Al2Au2Sn (P3m1)

Al2Au2Sn was derived from In2Au2Sn (P3m1; itself made from Au3In2 by substitution) by replacing In by Ga, then replacing Ga by Al.

How was it computed?
r2SCAN: meta-GGA DFT (VASP), gave the structure
MACE-MPA-0: machine-learned potential, relaxed for itself

Computing times, on virtual CPUs of a shared AMD EPYC server
Method | k-points | One run
r2SCAN (VASP) | 10×10×6 | not given
r2SCAN (GPAW) | 10×10×6 | 6.6 min on 2 CPUs
OFR2 (VASP) | 10×10×6 | not given
LAK (VASP) | 10×10×6 | not given
MACE-MPA-0 | n/a | under 1 s on 1 CPU
One run is the wall time to compute the 5-atom cell from scratch, at fixed geometry with those k-points, plus any analysis of its bands, orbitals and charges, which differs between methods.

A machine-learned potential finds that this structure, once disturbed, distorts and gains at least 90 meV per atom. The density of states is a broadened average over interpolated bands, and can be 20% or more from the value at the Fermi level itself.

Where are the atoms?
The crystal is trigonal (P3m1). Its primitive cell in extended XYZ format, in Å:
5
Lattice="4.3035 0 0 -2.1517 3.7269 0 0 0 6.5298" pbc="T T T"
Al 0 0 2.154
Al 2.152 1.242 3.986
Sn 0 0 5.22
Au 2.152 1.242 1.531
Au 0 2.485 0.169

What is known of its stability?
At 0 K, MACE-MPA-0 finds almost no stiffness against one strain.

What does the calculation predict?
Method | Formation energy (eV/atom) | Volume per atom (Å³) | Density of states at E_F (states/eV per atom)
r2SCAN | −0.038 | 20.95 | 0.36
MACE-MPA-0 | −0.072 | 21.38 | n/a

It has no band gap in r2SCAN.